Relaxed structures: ZrTi4N5

A uniaxial stress strained ZrTi4N5 along [0001]. Positive strain is tensile. Indices refer to the conventional cell of the ordered crystal (R-3m). On the cubic axes of the simpler crystal in which Ti and Zr aren't told apart, [0001] is of the type <111>. The atoms and the rest of the lattice relaxed, so that the only stress is the imposed one.

ZrTi4N5 (R-3m), -1% uniaxial strain along [0001], relaxed in PBEsol (VASP):
{"group": "R-3m", "cell": {"a": 3.035, "c": 36.72}, "sites": [["N", "3b", 0, 0, 0.5], ["N", "6c", 0, 0, 0.102], ["N", "6c", 0, 0, 0.2957], ["Ti", "6c", 0, 0, 0.199], ["Ti", "6c", 0, 0, 0.4029], ["Zr", "3a", 0, 0, 0]]}

ZrTi4N5 (R-3m), +1% uniaxial strain along [0001], relaxed in PBEsol (VASP):
{"group": "R-3m", "cell": {"a": 3.017, "c": 37.462}, "sites": [["N", "3b", 0, 0, 0.5], ["N", "6c", 0, 0, 0.102], ["N", "6c", 0, 0, 0.2955], ["Ti", "6c", 0, 0, 0.199], ["Ti", "6c", 0, 0, 0.4028], ["Zr", "3a", 0, 0, 0]]}

ZrTi4N5 (R-3m), +2% uniaxial strain along [0001], relaxed in PBEsol (VASP):
{"group": "R-3m", "cell": {"a": 3.009, "c": 37.833}, "sites": [["N", "3b", 0, 0, 0.5], ["N", "6c", 0, 0, 0.1021], ["N", "6c", 0, 0, 0.2954], ["Ti", "6c", 0, 0, 0.199], ["Ti", "6c", 0, 0, 0.4028], ["Zr", "3a", 0, 0, 0]]}

ZrTi4N5 (R-3m), +2% uniaxial strain along [0001], other dimensions held, relaxed in PBEsol (VASP):
{"group": "R-3m", "cell": {"a": 3.026, "c": 37.833}, "sites": [["N", "3b", 0, 0, 0.5], ["N", "6c", 0, 0, 0.102], ["N", "6c", 0, 0, 0.2955], ["Ti", "6c", 0, 0, 0.199], ["Ti", "6c", 0, 0, 0.4027], ["Zr", "3a", 0, 0, 0]]}
